Ba2ZnAsSb (Cmc21)

Ba2ZnAsSb was modelled from Sr2ZnAsBi (Cmc21) by replacing Bi by Sb, then replacing Sr by Ba.

Method
Structure relaxed by HSE06 in the program VASP. Also run on that structure: r2SCAN-L (VASP). Relaxed separately: r2SCAN (VASP) and the machine-learned potential PET-OMAD-S.

Computing times, on virtual CPUs of a shared Intel Xeon server
Method | k-points | One run
HSE06 (VASP) | 3×2×3 | 4.4 min on 12 CPUs
r2SCAN (VASP) | 6×4×6 | 5.4 min on 8 CPUs
r2SCAN-L (VASP) | 6×4×6 | 48 min on 4 CPUs
N12-SX (VASP) | 3×2×3 | 2.8 min on 12 CPUs
PET-OMAD-S | n/a | under 1 s on 1 CPU
One run is the wall time to compute the 10-atom cell from scratch, at fixed geometry with those k-points, plus any analysis of its bands, orbitals and charges, which differs between methods. Semilocal runs correct the energies, forces and stresses of HSE06 (VASP) for a coarse k-mesh, and a single run's time leaves them out.

Spin-orbit coupling is left out of the properties listed below, though the crystal holds Sb. r2SCAN-L is an orbital-free form of r2SCAN, which takes the density's Laplacian in place of the kinetic energy density. r2SCAN-L typically makes a semiconductor's gap 0.8 eV too narrow. The HSE06 k-mesh is coarse, which can put its gap about 0.1 eV off.

Structure
The crystal is orthorhombic (Cmc21). Its primitive cell in fractional coordinates:
a, b, c = 4.567, 7.708, 10.096 Å; α, β, γ = 90°, 76.93°, 90°
Zn 0.375 0.5988 0.2499
Zn 0.625 0.0988 0.7501
As 0.426 0.307 0.1481
As 0.574 0.807 0.8519
Ba 0.0158 0.5203 0.9683
Ba 0.9842 0.0203 0.0317
Ba 0.1963 0.7744 0.6073
Ba 0.8037 0.2744 0.3927
Sb 0.1634 0.2546 0.6732
Sb 0.8366 0.7546 0.3268

Properties
Property | Method and value
Band gap (eV) | HSE06 gives 0.61, r2SCAN gives 0.29, r2SCAN-L gives 0.29
Formation energy (eV/atom) | HSE06 gives −1.061, r2SCAN gives −1.105, PET-OMAD-S gives −0.884
Volume per atom (Å³) | HSE06 gives 34.62, r2SCAN gives 34.60, PET-OMAD-S gives 33.28
Bulk modulus (GPa) | PET-OMAD-S gives 31

In HSE06 the valence edge is mainly As p and Sb p. PBEsol in the program VASP disagrees on the band gap, giving 0.00 eV.

Stability
At 0 K, PET-OMAD-S finds no imaginary vibration in a supercell of 40 atoms.